Computed properties of Fe2CoNi2Ir7 (Cmmm)

This crystal was derived from Fe5Ir7 (Cmmm) by replacing 20% of the Fe by Co in an ordered pattern, then making a 1 + 1 superlattice of Fe and Ni (001) planes (on the ordered crystal's own axes).

We optimised the atoms and lattice with plane-wave PBEsol, keeping the symmetry. We then ran the hybrid HSE06 on the result. For comparison we relaxed it with the machine-learned potential MACE-MPA-0.

Computing times, on virtual CPUs of a shared AMD EPYC server
Method | k-points | One run
PBEsol | 8×6×6 | 91 s on 2 CPUs
r2SCAN | 8×6×6 | 91 s on 2 CPUs
HSE06 | 8×6×6 | 1.8 min on 16 CPUs
HSEsol | 8×6×6 | 1.8 min on 16 CPUs
MACE-MPA-0 | n/a | under 1 s on 1 CPU
PBEsol+DMFT (w2dynamics) | 10×8×8 | not given
One run is the wall time to compute the 12-atom cell from scratch, at fixed geometry with those k-points, plus any analysis of its bands, orbitals and charges, which differs between methods. DMFT's k-points and times are for primitive cells, which can have fewer atoms, and one run covers its bands and all the iterations of its loop.

HSE06 tends to make a metal's bands too wide and its moments too large, so a GGA is often nearer to measurement. Bulk Fe2CoNi2Ir7 (1 + 1 superlattice) was computed with parallel spins. At its relaxed geometry under PBEsol, the lower of two antiparallel starts ends within 15 meV per magnetic atom, so the true order is left open.

data_Fe2CoNi2Ir7
_symmetry_space_group_name_H-M 'Cmmm'
_symmetry_Int_Tables_number 65
_cell_length_a 5.267
_cell_length_b 15.612
_cell_length_c 3.707
_cell_angle_alpha 90
_cell_angle_beta 90
_cell_angle_gamma 90
loop_
_atom_site_label
_atom_site_fract_x
_atom_site_fract_y
_atom_site_fract_z
Co1 0 0 0
Ni1 0.25 0.25 0.5
Fe1 0 0.1682 0
Ir1 0 0.5 0
Ir2 0 0.3278 0
Ir3 0.2437 0.0861 0.5

Formation energy (eV/atom): PBEsol gives −0.015, MACE-MPA-0 gives −0.020
Spin moment per atom (μB): PBEsol gives 0.43, HSE06 gives 0.97
Volume per atom (Å³): PBEsol gives 12.70, MACE-MPA-0 gives 13.34
Bulk modulus (GPa): MACE-MPA-0 gives 284

It has no band gap in PBEsol, and the states at the Fermi level are mainly Ir d and Fe d. It has none in HSE06 or HSEsol either. Dynamical mean-field theory (PBEsol+DMFT in w2dynamics; U = 7.3 eV and J = 0.88 eV on Co d; U = 6.6 eV and J = 0.82 eV on Fe d; U = 8.5 eV and J = 0.93 eV on Ni d) describes the paramagnet at 600 K. Such results depend on U and J. The paramagnet is a metal whose quasiparticles are damped, so its mass enhancement is rough. It has a mass enhancement of 1.9 and unscreened d moments of up to 1.4 μB.

At 0 K, MACE-MPA-0 finds no imaginary vibration in a supercell of 48 atoms.